Relaxed structures from a DFT study of H on O's site in Sc2O3 (Ia-3)

They can include metastable forms and reference structures, such as a clean host or a free molecule. Learned potentials proposed many of the starting structures, and made any amorphous part.

A periodic cell (HO95Sc64, atomic moments summing to 0.7 μB), relaxed in r2SCAN:
160
Lattice="-9.8336 -9.8336 0 -9.8336 0 -9.8336 0 -9.8336 -9.8336" pbc="T T T"
O -11.229 -11.121 -18.729
O -13.814 -13.354 -18.384
O -16.033 -15.685 -18.277
Sc -12.642 -14.748 -17.212
Sc -11.952 -9.836 -17.214
Sc -14.753 -12.288 -16.861
Sc -9.829 -7.377 -16.85
O -15.657 -18.276 -16.051
O -16.035 -13.809 -16.145
O -13.469 -10.769 -16.143
O -8.533 -8.881 -16.06
O -13.808 -16.142 -16.042
O -10.792 -11.237 -16.035
O -18.259 -16.033 -15.695
O -13.353 -13.458 -15.697
O -11.226 -8.553 -15.698
Sc -12.287 -16.854 -14.751
Sc -19.656 -14.755 -14.751
Sc -9.878 -9.871 -14.764
Sc -7.295 -7.669 -14.795
Sc -14.733 -14.732 -14.748
Sc -9.834 -14.745 -14.746
Sc -17.207 -12.643 -14.749
Sc -12.309 -11.947 -14.739
O -13.36 -18.378 -13.811
O -16.102 -16.025 -13.828
O -11.231 -13.469 -13.809
O -8.447 -11.075 -13.813
O -13.367 -8.544 -13.82
O -10.765 -16.144 -13.46
O -15.69 -13.351 -13.46
O -13.831 -11.227 -13.461
H -8.9 -8.446 -13.471
O -10.756 -6.329 -13.481
O -13.45 -15.689 -13.355
O -18.378 -13.812 -13.359
O -8.543 -13.791 -13.353
O -6.231 -8.885 -13.373
O -11.143 -10.804 -13.349
Sc -14.741 -17.204 -12.643
Sc -9.842 -12.286 -12.633
Sc -16.865 -14.765 -12.298
Sc -11.936 -14.752 -12.287
Sc -12.644 -9.829 -12.292
Sc -7.699 -9.848 -12.274
Sc -2.807 -9.835 -12.292
Sc -11.935 -4.919 -12.295
Sc -9.837 -7.37 -11.954
Sc -9.831 -17.208 -11.939
Sc -14.758 -12.29 -11.935
Sc -4.909 -12.297 -11.942
O -11.122 -18.728 -11.226
O -8.543 -15.685 -11.227
O -13.462 -13.812 -11.228
O -16.045 -10.768 -11.22
O -6.201 -10.773 -11.231
O -11.136 -8.918 -11.205
O -8.537 -5.822 -11.191
O -10.773 -13.356 -11.118
O -18.731 -11.228 -11.115
O -8.885 -11.238 -11.116
O -13.82 -8.437 -11.121
O -3.976 -8.441 -11.123
O -5.848 -6.31 -11.127
O -10.772 -3.525 -11.122
O -11.224 -16.04 -10.768
O -16.148 -13.461 -10.768
O -6.304 -13.46 -10.771
O -13.365 -11.123 -10.768
O -3.522 -11.123 -10.772
O -8.436 -8.535 -10.832
O -11.221 -6.211 -10.785
Sc -7.373 -16.855 -9.834
Sc -9.835 -14.75 -9.831
Sc -14.752 -14.745 -9.835
Sc -12.296 -12.64 -9.833
Sc -17.209 -11.94 -9.827
Sc -7.374 -11.945 -9.828
Sc -14.753 -9.833 -9.832
Sc -9.838 -9.838 -9.848
Sc -4.914 -9.831 -9.833
Sc -0.001 -9.831 -9.832
Sc -12.284 -7.735 -9.841
Sc -2.456 -7.725 -9.832
Sc -7.376 -7.014 -9.844
Sc -14.745 -4.917 -9.838
Sc -9.831 -4.917 -9.831
Sc -12.289 -2.811 -9.835
O -8.44 -13.462 -8.897
O -11.225 -11.121 -8.896
O -16.148 -8.543 -8.886
O -6.319 -8.543 -8.904
O -13.349 -6.203 -8.901
O -3.525 -6.205 -8.899
O -8.444 -3.621 -8.884
O -8.894 -16.147 -8.543
O -13.814 -13.355 -8.544
O -15.694 -11.222 -8.535
O -5.854 -11.222 -8.547
O -10.762 -8.44 -8.543
O -0.935 -8.439 -8.54
O -8.894 -6.312 -8.54
O -11.123 -13.81 -8.439
O -8.543 -10.77 -8.442
O -13.457 -8.897 -8.443
O -3.633 -8.893 -8.442
O -6.208 -5.849 -8.443
O -11.124 -3.973 -8.437
O -8.55 -0.925 -8.422
Sc -9.833 -12.289 -7.727
Sc -14.736 -7.37 -7.74
Sc -4.922 -7.369 -7.73
Sc -9.838 -2.46 -7.723
Sc -7.721 -14.742 -7.381
Sc -16.859 -9.831 -7.363
Sc -11.935 -9.832 -7.377
Sc -7.027 -9.83 -7.376
Sc -7.728 -4.914 -7.372
Sc -2.809 -4.919 -7.377
Sc -9.831 -7.374 -7.021
Sc -4.915 -2.458 -7.023
O -13.457 -10.774 -6.309
O -8.545 -8.894 -6.306
O -11.119 -5.85 -6.309
O -1.283 -5.863 -6.316
O -6.209 -3.971 -6.306
O -8.892 -13.355 -6.209
O -10.769 -11.226 -6.204
O -5.859 -8.434 -6.209
O -3.979 -6.31 -6.208
O -8.895 -3.514 -6.199
O -6.316 -11.12 -5.858
O -11.226 -8.544 -5.852
O -3.521 -3.63 -5.856
O -8.439 -6.2 -5.85
O -6.307 -1.285 -5.849
Sc -12.286 -11.944 -4.919
Sc -14.743 -9.837 -4.916
Sc -9.831 -9.834 -4.914
Sc -4.924 -9.833 -4.917
Sc -7.376 -7.724 -4.914
Sc -2.457 -7.033 -4.915
Sc -4.915 -4.917 -4.917
Sc -7.376 -2.798 -4.914
O -8.439 -11.122 -3.974
O -6.31 -6.201 -3.978
O -1.39 -3.635 -3.981
O -8.896 -8.44 -3.626
O -5.855 -3.518 -3.63
O -3.976 -1.396 -3.629
O -11.121 -10.776 -3.521
O -6.21 -8.893 -3.522
O -3.621 -5.858 -3.526
Sc -9.83 -12.296 -2.807
Sc -4.916 -7.376 -2.811
Sc -7.728 -9.834 -2.456
Sc -7.023 -4.911 -2.458
O -3.622 -3.982 -1.4
O -5.855 -6.307 -1.29
O -8.439 -8.543 -0.935

A periodic cell (HO95Sc64, charge -1), relaxed in r2SCAN:
160
Lattice="-9.8336 -9.8336 0 -9.8336 0 -9.8336 0 -9.8336 -9.8336" pbc="T T T"
O -11.225 -11.118 -18.727
O -13.815 -13.354 -18.383
O -16.028 -15.685 -18.279
Sc -12.636 -14.752 -17.212
Sc -11.946 -9.837 -17.207
Sc -14.748 -12.284 -16.864
Sc -9.813 -7.385 -16.843
O -15.624 -18.303 -16.062
O -16.021 -13.805 -16.147
O -13.468 -10.766 -16.139
O -13.79 -16.143 -16.042
O -10.799 -11.251 -16.037
O -8.522 -8.875 -16.045
O -18.237 -16.026 -15.728
O -13.338 -13.454 -15.71
O -11.224 -8.559 -15.69
Sc -9.867 -9.881 -14.759
Sc -7.289 -7.621 -14.772
Sc -12.276 -16.856 -14.746
Sc -14.708 -14.722 -14.744
Sc -9.827 -14.746 -14.739
Sc -17.2 -12.648 -14.747
Sc -12.306 -11.951 -14.735
Sc -14.754 -9.839 -14.743
Sc -9.79 -4.97 -14.715
O -16.031 -16.023 -13.856
O -13.333 -18.383 -13.806
O -11.227 -13.478 -13.809
O -8.441 -11.093 -13.825
O -13.363 -8.552 -13.812
O -10.75 -16.149 -13.454
O -15.685 -13.359 -13.46
O -13.837 -11.235 -13.458
O -10.804 -6.34 -13.467
O -13.424 -15.69 -13.353
O -18.369 -13.806 -13.353
O -6.187 -8.907 -13.377
O -8.539 -13.798 -13.345
O -11.161 -10.831 -13.346
H -9.364 -8.82 -13.184
Sc -14.729 -17.216 -12.648
Sc -9.833 -12.277 -12.629
Sc -16.88 -14.826 -12.324
Sc -11.925 -14.754 -12.283
Sc -12.637 -9.837 -12.279
Sc -7.729 -9.775 -12.309
Sc -2.798 -9.842 -12.289
Sc -11.938 -4.928 -12.285
Sc -9.766 -7.349 -11.976
Sc -9.824 -17.213 -11.932
Sc -14.763 -12.306 -11.932
Sc -4.917 -12.282 -11.939
O -11.112 -18.734 -11.219
O -8.538 -15.689 -11.226
O -13.455 -13.819 -11.224
O -16.04 -10.774 -11.215
O -6.204 -10.758 -11.23
O -11.15 -8.919 -11.192
O -10.766 -13.358 -11.114
O -18.725 -11.233 -11.107
O -8.896 -11.227 -11.118
O -13.822 -8.441 -11.118
O -3.96 -8.443 -11.119
O -5.837 -6.328 -11.125
O -8.53 -5.782 -11.13
O -10.775 -3.518 -11.111
O -11.217 -16.045 -10.763
O -16.147 -13.472 -10.764
O -6.307 -13.455 -10.77
O -13.364 -11.131 -10.762
O -3.522 -11.121 -10.765
O -8.442 -8.521 -10.769
O -11.219 -6.198 -10.769
Sc -9.841 -9.827 -9.858
Sc -7.366 -16.857 -9.828
Sc -9.827 -14.751 -9.827
Sc -12.29 -12.644 -9.826
Sc -17.201 -11.953 -9.82
Sc -7.38 -11.924 -9.846
Sc -14.747 -9.836 -9.825
Sc -4.921 -9.827 -9.839
Sc -12.269 -7.731 -9.844
Sc -2.45 -7.73 -9.825
Sc -7.38 -7.007 -9.831
Sc -14.743 -4.915 -9.836
Sc -9.84 -4.922 -9.815
Sc -4.921 -4.917 -9.84
Sc -12.29 -2.808 -9.831
Sc -9.824 -0.003 -9.823
O -8.436 -13.457 -8.904
O -11.225 -11.127 -8.885
O -16.144 -8.545 -8.887
O -6.309 -8.54 -8.893
O -13.347 -6.201 -8.901
O -3.518 -6.21 -8.893
O -8.441 -3.621 -8.867
O -8.89 -16.148 -8.549
O -13.807 -13.364 -8.54
O -15.688 -11.227 -8.531
O -5.851 -11.22 -8.548
O -10.763 -8.438 -8.531
O -0.927 -8.443 -8.534
O -8.893 -6.309 -8.513
O -11.116 -13.817 -8.434
O -8.541 -10.77 -8.438
O -13.449 -8.899 -8.443
O -3.626 -8.897 -8.437
O -6.201 -5.85 -8.433
O -11.127 -3.961 -8.422
O -8.544 -0.925 -8.415
Sc -9.823 -12.292 -7.721
Sc -14.73 -7.376 -7.732
Sc -4.916 -7.374 -7.725
Sc -9.832 -2.458 -7.717
Sc -7.712 -14.734 -7.384
Sc -11.93 -9.837 -7.374
Sc -7.024 -9.831 -7.378
Sc -7.724 -4.916 -7.362
Sc -2.797 -4.928 -7.369
Sc -16.849 -9.825 -7.343
Sc -9.827 -7.379 -7.012
Sc -4.907 -2.463 -7.018
O -13.44 -10.793 -6.311
O -8.539 -8.899 -6.3
O -11.11 -5.851 -6.305
O -1.272 -5.875 -6.307
O -6.202 -3.977 -6.3
O -8.883 -13.359 -6.203
O -10.755 -11.229 -6.197
O -5.853 -8.436 -6.201
O -3.978 -6.312 -6.205
O -8.891 -3.517 -6.19
O -6.314 -11.12 -5.859
O -11.218 -8.55 -5.844
O -8.432 -6.205 -5.837
O -3.513 -3.641 -5.849
O -6.296 -1.296 -5.845
Sc -12.273 -11.958 -4.913
Sc -14.738 -9.833 -4.919
Sc -9.825 -9.841 -4.909
Sc -7.373 -7.73 -4.908
Sc -2.459 -7.038 -4.911
Sc -4.912 -4.92 -4.912
Sc -7.37 -2.799 -4.906
O -8.43 -11.125 -3.968
O -6.311 -6.206 -3.973
O -1.378 -3.645 -3.968
O -8.893 -8.446 -3.619
O -5.849 -3.522 -3.624
O -3.957 -1.406 -3.625
O -11.109 -10.781 -3.515
O -6.209 -8.898 -3.516
O -3.635 -5.86 -3.517
Sc -9.824 -12.307 -2.802
Sc -4.915 -7.381 -2.806
Sc -7.018 -4.911 -2.454
Sc -7.724 -9.842 -2.448
O -3.627 -3.975 -1.396
O -5.851 -6.307 -1.288
O -8.432 -8.547 -0.931

A periodic cell (HO95Sc64, charge -1), relaxed in r2SCAN:
160
Lattice="-9.8336 -9.8336 0 -9.8336 0 -9.8336 0 -9.8336 -9.8336" pbc="T T T"
O -11.225 -11.118 -18.727
O -13.815 -13.353 -18.385
O -16.03 -15.683 -18.281
Sc -12.637 -14.75 -17.214
Sc -11.942 -9.835 -17.205
Sc -14.748 -12.283 -16.866
Sc -9.811 -7.383 -16.844
O -15.62 -18.309 -16.067
O -16.023 -13.804 -16.149
O -13.467 -10.766 -16.141
O -8.519 -8.872 -16.059
O -13.794 -16.142 -16.043
O -10.792 -11.243 -16.034
O -18.237 -16.022 -15.728
O -13.342 -13.455 -15.71
O -11.222 -8.553 -15.687
Sc -17.201 -12.649 -14.75
Sc -7.282 -7.625 -14.786
Sc -12.278 -16.856 -14.749
Sc -14.714 -14.725 -14.748
Sc -9.828 -14.746 -14.742
Sc -12.303 -11.949 -14.738
Sc -9.863 -9.863 -14.744
Sc -14.753 -9.838 -14.746
Sc -9.794 -4.966 -14.722
O -13.331 -18.383 -13.808
O -16.046 -16.019 -13.845
O -11.228 -13.48 -13.813
O -8.442 -11.094 -13.829
O -13.361 -8.551 -13.813
O -10.752 -16.149 -13.457
O -15.685 -13.356 -13.462
O -13.839 -11.232 -13.461
O -10.801 -6.341 -13.469
O -13.429 -15.69 -13.357
O -18.368 -13.812 -13.355
O -6.182 -8.905 -13.379
O -8.54 -13.798 -13.348
O -11.17 -10.838 -13.346
H -9.469 -8.916 -13.099
Sc -14.731 -17.217 -12.65
Sc -9.835 -12.276 -12.632
Sc -16.872 -14.812 -12.317
Sc -11.927 -14.753 -12.287
Sc -12.64 -9.839 -12.28
Sc -7.738 -9.77 -12.319
Sc -2.798 -9.842 -12.29
Sc -11.937 -4.929 -12.286
Sc -9.775 -7.362 -11.978
Sc -9.825 -17.213 -11.934
Sc -14.761 -12.303 -11.935
Sc -4.918 -12.279 -11.942
O -11.112 -18.734 -11.22
O -8.538 -15.689 -11.229
O -13.457 -13.819 -11.227
O -16.04 -10.774 -11.217
O -6.206 -10.755 -11.234
O -11.159 -8.918 -11.184
O -10.768 -13.359 -11.117
O -18.725 -11.232 -11.11
O -8.899 -11.227 -11.119
O -13.826 -8.441 -11.119
O -3.961 -8.441 -11.12
O -5.839 -6.327 -11.125
O -8.531 -5.789 -11.146
O -10.774 -3.519 -11.114
O -11.218 -16.045 -10.765
O -16.145 -13.47 -10.766
O -6.307 -13.453 -10.771
O -13.364 -11.13 -10.764
O -3.522 -11.12 -10.767
O -8.443 -8.52 -10.769
O -11.219 -6.199 -10.77
Sc -7.38 -11.921 -9.85
Sc -9.841 -9.827 -9.858
Sc -7.367 -16.856 -9.831
Sc -14.753 -14.751 -9.839
Sc -9.827 -14.75 -9.83
Sc -12.29 -12.644 -9.829
Sc -17.203 -11.951 -9.822
Sc -14.748 -9.836 -9.827
Sc -4.922 -9.826 -9.842
Sc -12.273 -7.731 -9.842
Sc -2.45 -7.731 -9.826
Sc -7.381 -7.007 -9.834
Sc -9.839 -4.922 -9.819
Sc -12.29 -2.808 -9.833
Sc -9.824 -0.003 -9.824
O -8.437 -13.455 -8.907
O -11.226 -11.127 -8.887
O -16.144 -8.544 -8.891
O -6.309 -8.539 -8.895
O -13.349 -6.2 -8.901
O -3.518 -6.21 -8.895
O -8.441 -3.621 -8.872
O -8.891 -16.146 -8.551
O -5.851 -11.219 -8.55
O -13.807 -13.363 -8.542
O -15.689 -11.227 -8.533
O -10.764 -8.438 -8.532
O -0.927 -8.442 -8.534
O -8.894 -6.308 -8.518
O -11.117 -13.816 -8.438
O -8.542 -10.768 -8.441
O -13.45 -8.898 -8.444
O -3.625 -8.897 -8.438
O -6.201 -5.85 -8.435
O -11.125 -3.961 -8.426
O -8.543 -0.927 -8.42
Sc -9.824 -12.291 -7.725
Sc -14.733 -7.375 -7.736
Sc -4.916 -7.375 -7.728
Sc -9.832 -2.455 -7.716
Sc -7.713 -14.733 -7.387
Sc -11.931 -9.837 -7.376
Sc -7.024 -9.831 -7.38
Sc -7.724 -4.915 -7.365
Sc -2.798 -4.926 -7.371
Sc -16.849 -9.825 -7.347
Sc -9.828 -7.378 -7.014
Sc -4.907 -2.462 -7.02
O -13.44 -10.793 -6.312
O -8.539 -8.898 -6.303
O -11.112 -5.852 -6.307
O -1.274 -5.87 -6.309
O -6.202 -3.978 -6.302
O -8.886 -13.358 -6.206
O -10.755 -11.229 -6.2
O -5.854 -8.436 -6.203
O -3.978 -6.312 -6.207
O -8.892 -3.518 -6.193
O -6.314 -11.12 -5.861
O -3.514 -3.64 -5.852
O -11.218 -8.549 -5.847
O -8.433 -6.205 -5.841
O -6.297 -1.297 -5.846
Sc -12.273 -11.957 -4.915
Sc -14.738 -9.834 -4.919
Sc -9.826 -9.841 -4.912
Sc -7.373 -7.729 -4.911
Sc -2.461 -7.035 -4.915
Sc -4.914 -4.919 -4.914
Sc -7.372 -2.798 -4.909
O -8.43 -11.126 -3.971
O -6.312 -6.205 -3.974
O -1.377 -3.646 -3.972
O -8.893 -8.447 -3.622
O -5.85 -3.521 -3.626
O -3.956 -1.406 -3.628
O -11.109 -10.782 -3.516
O -6.208 -8.897 -3.519
O -3.634 -5.858 -3.519
Sc -9.823 -12.308 -2.805
Sc -4.915 -7.38 -2.807
Sc -7.724 -9.842 -2.451
Sc -7.019 -4.909 -2.456
O -3.626 -3.974 -1.398
O -5.851 -6.305 -1.29
O -8.432 -8.547 -0.934
Sc -4.91 -4.913 -0.004

A periodic cell (HO47Sc32, charge +1), relaxed in HSE06:
80
Lattice="0 0 -9.8336 0 9.8336 0 9.8336 0 0" pbc="T T T"
Sc 7.363 2.099 -9.83
Sc 0.006 4.931 -9.822
Sc 2.467 7.714 -9.823
O 3.515 1.287 -8.906
O 6.309 3.624 -8.902
O 1.392 6.21 -8.889
O 8.45 8.544 -8.903
O 6.206 0.938 -8.454
O 8.9 1.384 -8.546
O 0.943 3.52 -8.545
O 3.625 3.975 -8.454
O 5.859 6.303 -8.546
O 3.975 8.445 -8.544
O 8.545 5.857 -8.445
O 1.288 8.907 -8.443
Sc 4.924 2.47 -7.75
Sc 0.003 7.364 -7.743
Sc 2.111 4.917 -7.378
Sc 7.026 4.914 -7.378
Sc 2.811 9.823 -7.385
Sc 7.714 9.831 -7.396
Sc 0.001 2.458 -7.015
Sc 4.916 7.369 -7.03
O 8.545 3.966 -6.3
O 3.625 5.858 -6.305
O 6.206 8.891 -6.306
O 1.302 0.94 -6.235
O 3.99 1.395 -6.229
O 5.858 3.525 -6.214
O 0.939 6.308 -6.209
O 8.884 8.427 -6.22
O 8.45 1.27 -5.857
O 1.399 3.622 -5.859
O 6.306 6.206 -5.863
O 3.525 8.545 -5.862
Sc 2.55 2.136 -4.996
Sc 9.793 9.747 -4.992
Sc 7.371 2.798 -4.923
Sc 0.008 4.919 -4.92
Sc 4.927 4.925 -4.92
Sc 2.463 7.026 -4.922
Sc 7.353 7.713 -4.914
Sc 4.918 9.819 -4.923
O 6.28 1.287 -3.982
O 3.538 3.635 -3.988
O 8.444 6.198 -3.976
O 1.385 8.592 -3.972
O 3.557 0.963 -3.556
H 0.92 1.405 -3.642
O 8.932 3.486 -3.623
O 3.978 6.309 -3.627
O 5.852 8.445 -3.628
O 6.223 3.968 -3.533
O 1.292 5.879 -3.531
O 8.542 8.897 -3.545
Sc 4.912 2.466 -2.813
Sc 9.83 7.375 -2.805
Sc 7.017 0.003 -2.464
Sc 2.811 4.926 -2.463
Sc 7.725 4.925 -2.462
Sc 2.152 9.779 -2.423
Sc 4.929 7.361 -2.106
Sc 9.785 2.513 -2.044
O 8.541 0.951 -1.396
O 1.282 3.987 -1.388
O 6.214 5.852 -1.396
O 3.631 8.887 -1.394
O 5.849 1.386 -1.297
O 3.972 3.534 -1.301
O 8.894 6.305 -1.293
O 0.954 8.432 -1.283
O 1.386 1.298 -1.037
O 8.448 3.626 -0.934
O 3.532 6.209 -0.944
O 6.307 8.542 -0.947
Sc 2.465 2.813 -0.014
Sc 4.918 4.918 -0.004
Sc 7.375 7.022 -0.003
Sc 4.922 9.83 0.001
Sc 9.83 9.828 -0.01

A periodic cell (HO47Sc32, charge -1), relaxed in HSE06:
80
Lattice="0 0 -9.8336 0 9.8336 0 9.8336 0 0" pbc="T T T"
Sc 9.814 4.909 -9.817
O 3.522 1.294 -8.902
O 6.308 3.622 -8.922
O 1.374 6.223 -8.882
O 8.439 8.541 -8.901
O 5.851 6.295 -8.562
O 6.213 0.938 -8.474
O 8.892 1.385 -8.548
O 0.935 3.522 -8.529
O 3.626 3.978 -8.469
O 3.966 8.459 -8.547
O 8.531 5.873 -8.437
O 1.282 8.915 -8.432
Sc 4.924 2.458 -7.747
Sc 0.004 7.366 -7.73
Sc 2.802 0.02 -7.36
Sc 2.112 4.932 -7.39
Sc 7.037 4.899 -7.394
Sc 7.71 9.826 -7.402
Sc 4.916 7.376 -7.05
Sc 0.004 2.446 -7.025
O 8.563 3.944 -6.311
O 3.638 5.869 -6.323
O 6.203 8.881 -6.322
O 1.286 0.951 -6.195
O 4.014 1.376 -6.241
O 5.878 3.533 -6.236
O 0.954 6.305 -6.205
O 8.867 8.414 -6.223
O 8.438 1.259 -5.873
O 1.421 3.633 -5.918
O 6.328 6.208 -5.897
O 3.525 8.542 -5.879
Sc 9.784 9.745 -4.97
Sc 4.901 0.004 -4.94
Sc 2.467 2.223 -4.881
Sc 7.375 2.795 -4.931
Sc 0.064 4.842 -4.854
Sc 4.962 4.943 -4.931
Sc 2.462 7.033 -4.923
Sc 7.36 7.696 -4.915
O 3.678 3.619 -4.086
O 6.293 1.278 -3.99
O 8.448 6.182 -3.972
O 1.384 8.58 -3.991
O 3.969 6.291 -3.651
O 3.592 0.92 -3.561
O 8.847 3.491 -3.645
O 5.84 8.428 -3.641
H 0.658 1.11 -3.514
O 6.23 3.971 -3.538
O 1.291 5.911 -3.531
O 8.517 8.848 -3.546
Sc 4.929 2.448 -2.837
Sc 9.828 7.373 -2.806
Sc 2.736 4.769 -2.56
Sc 2.119 0.011 -2.45
Sc 7.726 4.905 -2.464
Sc 7.023 9.824 -2.466
Sc 0.122 2.532 -2.176
Sc 4.881 7.346 -2.123
O 8.52 0.905 -1.385
O 6.202 5.855 -1.406
O 3.612 8.897 -1.393
O 5.85 1.377 -1.311
O 3.974 3.511 -1.329
O 1.301 4.067 -1.268
O 8.878 6.314 -1.288
O 0.937 8.44 -1.288
O 1.38 1.307 -0.966
O 8.46 3.632 -0.957
O 6.282 8.532 -0.951
O 3.522 6.211 -0.938
Sc 4.911 0.001 -0.012
Sc 9.82 0.009 -0.035
Sc 7.399 2.103 -0.042
Sc 2.453 2.825 -0.007
Sc 4.896 4.92 -0.038
Sc 7.362 7.026 -0.011
Sc 2.452 7.717 -0.011

A periodic cell (HO47Sc32, net moment 1 μB), relaxed in HSE06:
80
Lattice="0 0 -9.8336 0 9.8336 0 9.8336 0 0" pbc="T T T"
Sc 9.83 4.917 -9.818
Sc 2.461 7.714 -9.826
O 3.522 1.294 -8.896
O 6.312 3.624 -8.91
O 1.387 6.217 -8.879
O 8.448 8.547 -8.903
O 5.854 6.303 -8.552
O 6.213 0.942 -8.462
O 8.902 1.386 -8.545
O 0.943 3.521 -8.529
O 3.628 3.98 -8.457
O 3.972 8.455 -8.541
O 8.538 5.869 -8.44
O 1.289 8.914 -8.436
Sc 4.926 2.466 -7.742
Sc 0.003 7.369 -7.736
Sc 2.807 0.009 -7.367
Sc 2.111 4.924 -7.378
Sc 7.03 4.911 -7.386
Sc 7.715 9.831 -7.396
Sc 0.004 2.453 -7.015
Sc 4.916 7.377 -7.034
O 8.553 3.96 -6.31
O 3.631 5.866 -6.31
O 6.202 8.895 -6.309
O 1.292 0.947 -6.215
O 3.99 1.4 -6.218
O 5.87 3.533 -6.223
O 0.945 6.31 -6.205
O 8.873 8.423 -6.22
O 8.445 1.267 -5.862
O 1.405 3.631 -5.879
O 6.316 6.212 -5.876
O 3.525 8.547 -5.865
Sc 9.792 9.75 -4.972
Sc 4.906 0 -4.924
Sc 2.498 2.177 -4.923
Sc 7.377 2.801 -4.924
Sc 0.026 4.892 -4.897
Sc 4.946 4.934 -4.923
Sc 2.465 7.027 -4.919
Sc 7.357 7.711 -4.912
O 6.288 1.286 -3.984
O 3.614 3.637 -4.03
O 8.447 6.194 -3.975
O 1.386 8.579 -3.977
H 0.825 1.278 -3.594
O 8.89 3.501 -3.645
O 3.975 6.304 -3.634
O 5.843 8.442 -3.631
O 3.572 0.949 -3.544
O 6.231 3.972 -3.533
O 1.292 5.885 -3.531
O 8.53 8.87 -3.54
Sc 4.926 2.461 -2.822
Sc 9.829 7.371 -2.804
Sc 7.024 0 -2.462
Sc 2.786 4.862 -2.495
Sc 7.734 4.911 -2.46
Sc 2.138 9.797 -2.431
Sc 0.054 2.517 -2.126
Sc 4.911 7.356 -2.11
O 8.538 0.925 -1.39
O 6.212 5.854 -1.398
O 3.623 8.888 -1.388
O 5.855 1.384 -1.302
O 3.976 3.52 -1.31
O 1.302 4.042 -1.307
O 8.889 6.31 -1.29
O 0.949 8.434 -1.282
O 1.399 1.302 -1.008
O 8.463 3.627 -0.951
O 3.525 6.203 -0.946
O 6.296 8.539 -0.945
Sc 4.92 0.003 -0.002
Sc 9.827 0.006 -0.022
Sc 7.392 2.103 -0.023
Sc 2.461 2.824 -0.003
Sc 4.913 4.918 -0.017
Sc 7.371 7.024 -0.006

A periodic cell (HO47Sc32, charge +1), relaxed in DD-RSH-CAM:
80
Lattice="0 0 -9.8336 0 9.8336 0 9.8336 0 0" pbc="T T T"
Sc 7.361 2.1 -9.828
Sc 0.005 4.935 -9.82
Sc 2.467 7.711 -9.822
O 3.521 1.29 -8.904
O 6.302 3.621 -8.898
O 1.387 6.214 -8.886
O 8.455 8.541 -8.901
O 6.208 0.94 -8.46
O 8.897 1.379 -8.544
O 0.945 3.526 -8.543
O 3.623 3.972 -8.458
O 5.862 6.297 -8.544
O 3.974 8.449 -8.543
O 8.542 5.86 -8.45
O 1.291 8.903 -8.448
Sc 4.925 2.47 -7.748
Sc 0.002 7.364 -7.741
Sc 2.113 4.919 -7.379
Sc 7.027 4.913 -7.378
Sc 2.813 9.821 -7.386
Sc 7.712 9.83 -7.397
Sc 0.001 2.458 -7.016
Sc 4.916 7.368 -7.032
O 8.543 3.962 -6.293
O 3.623 5.86 -6.3
O 6.208 8.887 -6.302
O 1.307 0.942 -6.233
O 3.99 1.388 -6.234
O 5.861 3.529 -6.216
O 0.941 6.303 -6.21
O 8.881 8.431 -6.224
O 8.456 1.27 -5.86
O 1.396 3.62 -5.864
O 6.301 6.208 -5.865
O 3.531 8.541 -5.865
Sc 2.557 2.141 -5.004
Sc 9.794 9.744 -4.997
Sc 7.373 2.796 -4.921
Sc 0.009 4.917 -4.918
Sc 4.928 4.926 -4.92
Sc 2.465 7.026 -4.922
Sc 7.352 7.71 -4.915
Sc 4.92 9.818 -4.925
O 6.274 1.289 -3.979
O 3.546 3.632 -3.988
O 8.449 6.2 -3.974
O 1.38 8.589 -3.969
O 3.553 0.964 -3.563
H 0.911 1.411 -3.642
O 8.927 3.495 -3.615
O 3.976 6.303 -3.624
O 5.855 8.45 -3.626
O 8.54 8.894 -3.553
O 6.226 3.965 -3.538
O 1.295 5.882 -3.535
Sc 4.912 2.466 -2.811
Sc 9.83 7.374 -2.804
Sc 7.02 0.003 -2.465
Sc 2.809 4.924 -2.463
Sc 7.721 4.928 -2.462
Sc 2.154 9.778 -2.421
Sc 4.929 7.361 -2.107
Sc 9.781 2.518 -2.036
O 8.537 0.956 -1.388
O 1.283 3.986 -1.379
O 6.216 5.855 -1.39
O 3.628 8.884 -1.389
O 5.852 1.38 -1.3
O 3.97 3.539 -1.304
O 8.891 6.301 -1.296
O 0.958 8.437 -1.286
O 1.38 1.301 -1.037
O 6.303 8.54 -0.95
O 8.45 3.627 -0.933
O 3.537 6.211 -0.947
Sc 2.466 2.813 -0.013
Sc 4.918 4.918 -0.004
Sc 7.374 7.024 -0.003
Sc 4.923 9.829 -0.001
Sc 9.828 9.826 -0.01
